Relaxed structures: Pt5S2Se3Te5

In Pt5S2Se3Te5, one Te atom in 15 (site 4 of 5) was replaced by P, Sb or Bi. All runs used one cell of 45 atoms, in which the atoms and the lattice relaxed.

Pt5S2Se3Te5 (P3m1), relaxed in r2SCAN+D3(BJ):
{"group": "P3m1", "cell": {"a": 3.87, "c": 25.282}, "sites": [["Pt", "1c", "2/3", "1/3", 0.1931], ["Pt", "1c", "2/3", "1/3", 0.3976], ["Pt", "1c", "2/3", "1/3", 0.6023], ["Pt", "1c", "2/3", "1/3", 0.796], ["Pt", "1c", "2/3", "1/3", 0.9997], ["S", "1a", 0, 0, 0.1475], ["S", "1a", 0, 0, 0.7504], ["Se", "1a", 0, 0, 0.347], ["Se", "1a", 0, 0, 0.5519], ["Se", "1a", 0, 0, 0.9493], ["Te", "1b", "1/3", "2/3", 0.0553], ["Te", "1b", "1/3", "2/3", 0.2481], ["Te", "1b", "1/3", "2/3", 0.4531], ["Te", "1b", "1/3", "2/3", 0.6577], ["Te", "1b", "1/3", "2/3", 0.8509]]}

Pt5S2Se3Te5 (P3m1), relaxed in r2SCAN+D3(BJ)-ATM:
{"group": "P3m1", "cell": {"a": 3.873, "c": 25.545}, "sites": [["Pt", "1c", "2/3", "1/3", 0.0001], ["Pt", "1c", "2/3", "1/3", 0.2041], ["Pt", "1c", "2/3", "1/3", 0.3975], ["Pt", "1c", "2/3", "1/3", 0.6023], ["Pt", "1c", "2/3", "1/3", 0.8071], ["S", "1a", 0, 0, 0.2492], ["S", "1a", 0, 0, 0.8522], ["Se", "1a", 0, 0, 0.0501], ["Se", "1a", 0, 0, 0.4475], ["Se", "1a", 0, 0, 0.6525], ["Te", "1b", "1/3", "2/3", 0.1497], ["Te", "1b", "1/3", "2/3", 0.3426], ["Te", "1b", "1/3", "2/3", 0.5473], ["Te", "1b", "1/3", "2/3", 0.7526], ["Te", "1b", "1/3", "2/3", 0.9451]]}

Pt5S2Se3Te5 (P3m1), relaxed in HSE06+D3(BJ):
{"group": "P3m1", "cell": {"a": 3.84, "c": 23.799}, "sites": [["Pt", "1c", "2/3", "1/3", 0.1933], ["Pt", "1c", "2/3", "1/3", 0.397], ["Pt", "1c", "2/3", "1/3", 0.6016], ["Pt", "1c", "2/3", "1/3", 0.7956], ["Pt", "1c", "2/3", "1/3", 0.9992], ["S", "1a", 0, 0, 0.1463], ["S", "1a", 0, 0, 0.7487], ["Se", "1a", 0, 0, 0.3448], ["Se", "1a", 0, 0, 0.5495], ["Se", "1a", 0, 0, 0.9471], ["Te", "1b", "1/3", "2/3", 0.0575], ["Te", "1b", "1/3", "2/3", 0.2509], ["Te", "1b", "1/3", "2/3", 0.4553], ["Te", "1b", "1/3", "2/3", 0.6598], ["Te", "1b", "1/3", "2/3", 0.8532]]}

P substituting for Te (site 4 of 5) in Pt5S2Se3Te5 (P3m1), 1 in 15, relaxed in r2SCAN+D3(BJ):
{"group": "P31m", "cell": {"a": 6.677, "c": 25.229}, "sites": [["P", "1a", 0, 0, 0.353], ["Pt", "3c", 0, 0.3198, 0.3957], ["Pt", "3c", 0, 0.3332, 0.6], ["Pt", "3c", 0, 0.3334, 0.8062], ["Pt", "3c", 0, 0.3334, 0.0009], ["Pt", "3c", 0, 0.3341, 0.2067], ["S", "3c", 0, 0.6669, 0.852], ["S", "3c", 0, 0.6688, 0.2528], ["Se", "3c", 0, 0.6666, 0.0516], ["Se", "3c", 0, 0.6676, 0.6509], ["Se", "3c", 0, 0.6676, 0.4466], ["Te", "1a", 0, 0, 0.1522], ["Te", "1a", 0, 0, 0.5436], ["Te", "1a", 0, 0, 0.7507], ["Te", "1a", 0, 0, 0.9451], ["Te", "2b", "1/3", "2/3", 0.1515], ["Te", "2b", "1/3", "2/3", 0.3411], ["Te", "2b", "1/3", "2/3", 0.5442], ["Te", "2b", "1/3", "2/3", 0.7507], ["Te", "2b", "1/3", "2/3", 0.945]]}

P substituting for Te (site 4 of 5) in Pt5S2Se3Te5 (P3m1), 1 in 15, relaxed in rVV10:
{"group": "P31m", "cell": {"a": 6.821, "c": 25.739}, "sites": [["P", "1a", 0, 0, 0.3534], ["Pt", "3c", 0, 0.3188, 0.3957], ["Pt", "3c", 0, 0.3332, 0.6006], ["Pt", "3c", 0, 0.3333, 0.8062], ["Pt", "3c", 0, 0.3334, 0.001], ["Pt", "3c", 0, 0.3341, 0.2059], ["S", "3c", 0, 0.6669, 0.8521], ["S", "3c", 0, 0.6684, 0.252], ["Se", "3c", 0, 0.6666, 0.0519], ["Se", "3c", 0, 0.6675, 0.4469], ["Se", "3c", 0, 0.6676, 0.6517], ["Te", "1a", 0, 0, 0.1514], ["Te", "1a", 0, 0, 0.544], ["Te", "1a", 0, 0, 0.7506], ["Te", "1a", 0, 0, 0.9449], ["Te", "2b", "1/3", "2/3", 0.1507], ["Te", "2b", "1/3", "2/3", 0.341], ["Te", "2b", "1/3", "2/3", 0.5446], ["Te", "2b", "1/3", "2/3", 0.7507], ["Te", "2b", "1/3", "2/3", 0.9449]]}

P substituting for Te (site 4 of 5) in Pt5S2Se3Te5 (P3m1), 1 in 15, relaxed in r2SCAN+D3(BJ)-ATM:
{"group": "P31m", "cell": {"a": 6.682, "c": 25.485}, "sites": [["P", "1a", 0, 0, 0.6465], ["Pt", "3c", 0, 0.6659, 0.7932], ["Pt", "3c", 0, 0.6666, 0.1938], ["Pt", "3c", 0, 0.6666, 0.9993], ["Pt", "3c", 0, 0.6668, 0.4001], ["Pt", "3c", 0, 0.6802, 0.6044], ["S", "3c", 0, 0.3314, 0.7475], ["S", "3c", 0, 0.3332, 0.1483], ["Se", "3c", 0, 0.3321, 0.5539], ["Se", "3c", 0, 0.3324, 0.3496], ["Se", "3c", 0, 0.3334, 0.9489], ["Te", "1a", 0, 0, 0.0546], ["Te", "1a", 0, 0, 0.2487], ["Te", "1a", 0, 0, 0.4559], ["Te", "1a", 0, 0, 0.8472], ["Te", "2b", "1/3", "2/3", 0.0546], ["Te", "2b", "1/3", "2/3", 0.2487], ["Te", "2b", "1/3", "2/3", 0.4553], ["Te", "2b", "1/3", "2/3", 0.6585], ["Te", "2b", "1/3", "2/3", 0.8479]]}

P substituting for Te (site 4 of 5) in Pt5S2Se3Te5 (P3m1), 1 in 15, relaxed in HSE06+D3(BJ):
{"group": "P31m", "cell": {"a": 6.621, "c": 23.849}, "sites": [["P", "1a", 0, 0, 0.6497], ["Pt", "3c", 0, 0.6658, 0.7935], ["Pt", "3c", 0, 0.6666, 0.194], ["Pt", "3c", 0, 0.6666, 0.9987], ["Pt", "3c", 0, 0.6667, 0.3988], ["Pt", "3c", 0, 0.6791, 0.6034], ["S", "3c", 0, 0.33, 0.7462], ["S", "3c", 0, 0.3331, 0.1468], ["Se", "3c", 0, 0.3324, 0.3465], ["Se", "3c", 0, 0.3332, 0.5513], ["Se", "3c", 0, 0.3333, 0.9465], ["Te", "1a", 0, 0, 0.0571], ["Te", "1a", 0, 0, 0.2519], ["Te", "1a", 0, 0, 0.4579], ["Te", "1a", 0, 0, 0.8504], ["Te", "2b", "1/3", "2/3", 0.0572], ["Te", "2b", "1/3", "2/3", 0.2519], ["Te", "2b", "1/3", "2/3", 0.4574], ["Te", "2b", "1/3", "2/3", 0.6603], ["Te", "2b", "1/3", "2/3", 0.8511]]}

Sb substituting for Te (site 4 of 5) in Pt5S2Se3Te5 (P3m1), 1 in 15, relaxed in r2SCAN+D3(BJ):
{"group": "P31m", "cell": {"a": 6.707, "c": 25.119}, "sites": [["Pt", "3c", 0, 0.6663, 0.3991], ["Pt", "3c", 0, 0.6666, 0.194], ["Pt", "3c", 0, 0.6668, 0.9996], ["Pt", "3c", 0, 0.6674, 0.7944], ["Pt", "3c", 0, 0.6677, 0.6017], ["S", "3c", 0, 0.329, 0.7483], ["S", "3c", 0, 0.333, 0.1482], ["Sb", "1a", 0, 0, 0.6584], ["Se", "3c", 0, 0.3229, 0.5509], ["Se", "3c", 0, 0.3317, 0.3484], ["Se", "3c", 0, 0.333, 0.9489], ["Te", "1a", 0, 0, 0.0554], ["Te", "1a", 0, 0, 0.2493], ["Te", "1a", 0, 0, 0.4555], ["Te", "1a", 0, 0, 0.8499], ["Te", "2b", "1/3", "2/3", 0.0553], ["Te", "2b", "1/3", "2/3", 0.2492], ["Te", "2b", "1/3", "2/3", 0.4548], ["Te", "2b", "1/3", "2/3", 0.6567], ["Te", "2b", "1/3", "2/3", 0.8492]]}

Sb substituting for Te (site 4 of 5) in Pt5S2Se3Te5 (P3m1), 1 in 15, relaxed in rVV10:
{"group": "P31m", "cell": {"a": 6.852, "c": 25.65}, "sites": [["Pt", "3c", 0, 0.6663, 0.3985], ["Pt", "3c", 0, 0.6666, 0.1939], ["Pt", "3c", 0, 0.6668, 0.9995], ["Pt", "3c", 0, 0.6673, 0.7953], ["Pt", "3c", 0, 0.6682, 0.6017], ["S", "3c", 0, 0.3295, 0.7492], ["S", "3c", 0, 0.3329, 0.1481], ["Sb", "1a", 0, 0, 0.6586], ["Se", "3c", 0, 0.3227, 0.5507], ["Se", "3c", 0, 0.3316, 0.3476], ["Se", "3c", 0, 0.333, 0.9486], ["Te", "1a", 0, 0, 0.0554], ["Te", "1a", 0, 0, 0.2493], ["Te", "1a", 0, 0, 0.4551], ["Te", "1a", 0, 0, 0.8508], ["Te", "2b", "1/3", "2/3", 0.0553], ["Te", "2b", "1/3", "2/3", 0.2491], ["Te", "2b", "1/3", "2/3", 0.4543], ["Te", "2b", "1/3", "2/3", 0.6568], ["Te", "2b", "1/3", "2/3", 0.8502]]}

Sb substituting for Te (site 4 of 5) in Pt5S2Se3Te5 (P3m1), 1 in 15, relaxed in r2SCAN+D3(BJ)-ATM:
{"group": "P31m", "cell": {"a": 6.713, "c": 25.345}, "sites": [["Pt", "3c", 0, 0.3322, 0.3983], ["Pt", "3c", 0, 0.3327, 0.2057], ["Pt", "3c", 0, 0.3332, 0.0005], ["Pt", "3c", 0, 0.3334, 0.8059], ["Pt", "3c", 0, 0.3337, 0.6006], ["S", "3c", 0, 0.667, 0.8514], ["S", "3c", 0, 0.6707, 0.2514], ["Sb", "1a", 0, 0, 0.3421], ["Se", "3c", 0, 0.667, 0.0508], ["Se", "3c", 0, 0.6683, 0.651], ["Se", "3c", 0, 0.6772, 0.4487], ["Te", "1a", 0, 0, 0.1506], ["Te", "1a", 0, 0, 0.5447], ["Te", "1a", 0, 0, 0.751], ["Te", "1a", 0, 0, 0.9452], ["Te", "2b", "1/3", "2/3", 0.1512], ["Te", "2b", "1/3", "2/3", 0.3438], ["Te", "2b", "1/3", "2/3", 0.5454], ["Te", "2b", "1/3", "2/3", 0.7511], ["Te", "2b", "1/3", "2/3", 0.9452]]}

Sb substituting for Te (site 4 of 5) in Pt5S2Se3Te5 (P3m1), 1 in 15, relaxed in HSE06+D3(BJ):
{"group": "P31m", "cell": {"a": 6.646, "c": 23.844}, "sites": [["Pt", "3c", 0, 0.6659, 0.3975], ["Pt", "3c", 0, 0.6665, 0.1939], ["Pt", "3c", 0, 0.6666, 0.6008], ["Pt", "3c", 0, 0.6668, 0.9994], ["Pt", "3c", 0, 0.6672, 0.7951], ["S", "3c", 0, 0.3295, 0.748], ["S", "3c", 0, 0.3331, 0.1471], ["Sb", "1a", 0, 0, 0.6602], ["Se", "3c", 0, 0.3236, 0.5488], ["Se", "3c", 0, 0.3316, 0.3455], ["Se", "3c", 0, 0.3331, 0.9475], ["Te", "1a", 0, 0, 0.0577], ["Te", "1a", 0, 0, 0.2515], ["Te", "1a", 0, 0, 0.4561], ["Te", "1a", 0, 0, 0.8528], ["Te", "2b", "1/3", "2/3", 0.0577], ["Te", "2b", "1/3", "2/3", 0.2515], ["Te", "2b", "1/3", "2/3", 0.4558], ["Te", "2b", "1/3", "2/3", 0.6584], ["Te", "2b", "1/3", "2/3", 0.8522]]}

Bi substituting for Te (site 4 of 5) in Pt5S2Se3Te5 (P3m1), 1 in 15, relaxed in r2SCAN+D3(BJ):
{"group": "P31m", "cell": {"a": 6.714, "c": 25.171}, "sites": [["Bi", "1a", 0, 0, 0.3389], ["Pt", "3c", 0, 0.3324, 0.2041], ["Pt", "3c", 0, 0.3333, 0.9996], ["Pt", "3c", 0, 0.3335, 0.8059], ["Pt", "3c", 0, 0.3339, 0.6016], ["Pt", "3c", 0, 0.3349, 0.4007], ["S", "3c", 0, 0.667, 0.8515], ["S", "3c", 0, 0.67, 0.25], ["Se", "3c", 0, 0.6671, 0.0501], ["Se", "3c", 0, 0.6687, 0.6521], ["Se", "3c", 0, 0.6808, 0.4511], ["Te", "1a", 0, 0, 0.1488], ["Te", "1a", 0, 0, 0.5451], ["Te", "1a", 0, 0, 0.7507], ["Te", "1a", 0, 0, 0.944], ["Te", "2b", "1/3", "2/3", 0.1494], ["Te", "2b", "1/3", "2/3", 0.3456], ["Te", "2b", "1/3", "2/3", 0.5462], ["Te", "2b", "1/3", "2/3", 0.7509], ["Te", "2b", "1/3", "2/3", 0.944]]}

Bi substituting for Te (site 4 of 5) in Pt5S2Se3Te5 (P3m1), 1 in 15, relaxed in rVV10:
{"group": "P31m", "cell": {"a": 6.859, "c": 25.681}, "sites": [["Bi", "1a", 0, 0, 0.6622], ["Pt", "3c", 0, 0.6656, 0.5999], ["Pt", "3c", 0, 0.6661, 0.398], ["Pt", "3c", 0, 0.6665, 0.1939], ["Pt", "3c", 0, 0.6667, 0], ["Pt", "3c", 0, 0.6677, 0.7964], ["S", "3c", 0, 0.3298, 0.7504], ["S", "3c", 0, 0.3329, 0.1482], ["Se", "3c", 0, 0.3191, 0.5493], ["Se", "3c", 0, 0.3312, 0.3472], ["Se", "3c", 0, 0.3329, 0.9492], ["Te", "1a", 0, 0, 0.0558], ["Te", "1a", 0, 0, 0.2492], ["Te", "1a", 0, 0, 0.4547], ["Te", "1a", 0, 0, 0.8519], ["Te", "2b", "1/3", "2/3", 0.0557], ["Te", "2b", "1/3", "2/3", 0.2489], ["Te", "2b", "1/3", "2/3", 0.4535], ["Te", "2b", "1/3", "2/3", 0.6552], ["Te", "2b", "1/3", "2/3", 0.8512]]}

Bi substituting for Te (site 4 of 5) in Pt5S2Se3Te5 (P3m1), 1 in 15, relaxed in r2SCAN+D3(BJ)-ATM:
{"group": "P31m", "cell": {"a": 6.719, "c": 25.389}, "sites": [["Bi", "1a", 0, 0, 0.3392], ["Pt", "3c", 0, 0.3323, 0.2042], ["Pt", "3c", 0, 0.3333, 0.9998], ["Pt", "3c", 0, 0.3335, 0.8058], ["Pt", "3c", 0, 0.3338, 0.6013], ["Pt", "3c", 0, 0.3347, 0.4007], ["S", "3c", 0, 0.667, 0.8511], ["S", "3c", 0, 0.6701, 0.2497], ["Se", "3c", 0, 0.6671, 0.05], ["Se", "3c", 0, 0.6686, 0.6515], ["Se", "3c", 0, 0.6809, 0.4507], ["Te", "1a", 0, 0, 0.1493], ["Te", "1a", 0, 0, 0.5452], ["Te", "1a", 0, 0, 0.7511], ["Te", "1a", 0, 0, 0.9447], ["Te", "2b", "1/3", "2/3", 0.1499], ["Te", "2b", "1/3", "2/3", 0.346], ["Te", "2b", "1/3", "2/3", 0.5463], ["Te", "2b", "1/3", "2/3", 0.7512], ["Te", "2b", "1/3", "2/3", 0.9447]]}

Bi substituting for Te (site 4 of 5) in Pt5S2Se3Te5 (P3m1), 1 in 15, relaxed in HSE06+D3(BJ):
{"group": "P31m", "cell": {"a": 6.653, "c": 23.889}, "sites": [["Bi", "1a", 0, 0, 0.3373], ["Pt", "3c", 0, 0.3327, 0.2032], ["Pt", "3c", 0, 0.3333, 0], ["Pt", "3c", 0, 0.3336, 0.8062], ["Pt", "3c", 0, 0.3344, 0.6034], ["Pt", "3c", 0, 0.3363, 0.4013], ["S", "3c", 0, 0.667, 0.8529], ["S", "3c", 0, 0.6685, 0.2501], ["Se", "3c", 0, 0.6669, 0.0517], ["Se", "3c", 0, 0.6688, 0.6552], ["Se", "3c", 0, 0.6801, 0.4529], ["Te", "1a", 0, 0, 0.1458], ["Te", "1a", 0, 0, 0.5448], ["Te", "1a", 0, 0, 0.7488], ["Te", "1a", 0, 0, 0.9419], ["Te", "2b", "1/3", "2/3", 0.1462], ["Te", "2b", "1/3", "2/3", 0.3434], ["Te", "2b", "1/3", "2/3", 0.5452], ["Te", "2b", "1/3", "2/3", 0.7488], ["Te", "2b", "1/3", "2/3", 0.9419]]}
